Orthorhombic CoMoSi4 from first principles

CoMoSi4 was derived from WMoSi4 (Cmmm; itself made from WSi2 by substitution) by replacing W by Co.

How was it computed?
Our DFT code relaxed the cell in PBEsol, with our DFT code's soft PAW datasets, plane waves to 420 eV, Gaussian smearing of 0.1 eV. A copy was also relaxed with the machine-learned potential PET-OMat-S, r2SCAN (our DFT code) and PBE (VASP).

Computing times, on virtual CPUs of a shared Intel Xeon (Granite Rapids) server
Method | k-points | One run
PBEsol (our DFT code) | 9×9×8 | 3.1 min on 1 CPU
PBE (VASP) | 9×9×8 | not given
r2SCAN (our DFT code) | 9×9×8 | 2.5 min on 2 CPUs
PET-OMat-S | n/a | under 1 s on 1 CPU
One run is the wall time to compute the 6-atom cell from scratch, at fixed geometry with those k-points, plus any analysis of its bands, orbitals and charges, which differs between methods.

The density of states is a broadened average over interpolated bands, and can be 20% or more from the value at the Fermi level itself. The spins were started parallel, and another order may lie lower.

Where are the atoms?
The crystal is orthorhombic, Cmmm (No. 65), with a = 4.443 Å, b = 7.622 Å, c = 4.497 Å. Its sites are Si 4i (0, 0.337, 0), 4j (0, 0.165, 1/2); Mo 2c (0, 1/2, 1/2); Co 2a (0, 0, 0).

What does the calculation predict?
Formation energy (eV/atom): PBEsol gives −0.283, PET-OMat-S gives −0.147, PBE gives −0.183
Spin moment per atom (μB): PBEsol gives 0.11, r2SCAN gives 0.32, PBE gives 0.16
Volume per atom (Å³): PBEsol gives 12.69, PET-OMat-S gives 13.13, PBE gives 13.05
Bulk modulus (GPa): PBEsol gives 190
Density of states at E_F (states/eV per atom): PBEsol gives 0.61, r2SCAN gives 0.40, PBE gives 0.59
Shear modulus (GPa): PBEsol gives 80
Highest phonon at Γ (cm⁻¹): PBEsol gives 423, PET-OMat-S gives 404

It has no band gap in PBEsol, and the states at the Fermi level are mainly Co d and Mo d. Local-orbital PBEsol in the program CP2K has no result, as it failed a test of convergence.

What is known of its stability?
At 0 K, PBEsol finds it unstable, with imaginary vibration at the zone centre (down to 130i cm⁻¹).